Relaxed structures: WMo2ReS8

Biaxial strain was applied to WMo2ReS8 in the (010) plane. Positive strain is tensile. Indices refer to the conventional cell of the ordered crystal (Imm2). On the hexagonal axes of the simpler crystal in which W and Re aren't told apart, (010) is of the type {0001}. The atoms and the rest of the lattice relaxed, so that the only stress is the imposed one.

WMo2ReS8 (Imm2), +0.8% biaxial strain in the (010) plane, relaxed in PBE+D3(BJ) (VASP):
{"group": "Imm2", "cell": {"a": 3.165, "b": 24.022, "c": 5.488}, "sites": [["Mo", "4d", 0, 0.2501, 0.3333], ["Re", "2b", 0, 0.5, 0.6511], ["S", "4d", 0, 0.0631, 0.3345], ["S", "4d", 0, 0.185, 0.6661], ["S", "4d", 0, 0.3149, 0.6669], ["S", "4d", 0, 0.4329, 0.3324], ["W", "2a", 0, 0, 0.6827]]}

WMo2ReS8 (Imm2), +1.6% biaxial strain in the (010) plane, relaxed in PBE+D3(BJ) (VASP):
{"group": "Imm2", "cell": {"a": 3.191, "b": 23.944, "c": 5.532}, "sites": [["Mo", "4d", 0, 0.25, 0.3332], ["Re", "2b", 0, 0.5, 0.6516], ["S", "4d", 0, 0.0627, 0.3343], ["S", "4d", 0, 0.1851, 0.666], ["S", "4d", 0, 0.3148, 0.6668], ["S", "4d", 0, 0.4333, 0.3326], ["W", "2a", 0, 0, 0.6825]]}

WMo2ReS8 (Imm2), +2.4% biaxial strain in the (010) plane, relaxed in PBE+D3(BJ) (VASP):
{"group": "Imm2", "cell": {"a": 3.216, "b": 23.867, "c": 5.576}, "sites": [["Mo", "4d", 0, 0.25, 0.3331], ["Re", "2b", 0, 0.5, 0.6528], ["S", "4d", 0, 0.0623, 0.3339], ["S", "4d", 0, 0.1853, 0.666], ["S", "4d", 0, 0.3146, 0.6668], ["S", "4d", 0, 0.4338, 0.333], ["W", "2a", 0, 0, 0.6817]]}

WMo2ReS8 (Imm2), +2.4% biaxial strain in the (010) plane, other dimensions held, relaxed in PBE+D3(BJ) (VASP):
{"group": "Imm2", "cell": {"a": 3.216, "b": 24.104, "c": 5.576}, "sites": [["Mo", "4d", 0, 0.25, 0.3332], ["Re", "2b", 0, 0.5, 0.6524], ["S", "4d", 0, 0.0618, 0.3338], ["S", "4d", 0, 0.1859, 0.6661], ["S", "4d", 0, 0.314, 0.6668], ["S", "4d", 0, 0.4344, 0.333], ["W", "2a", 0, 0, 0.6819]]}
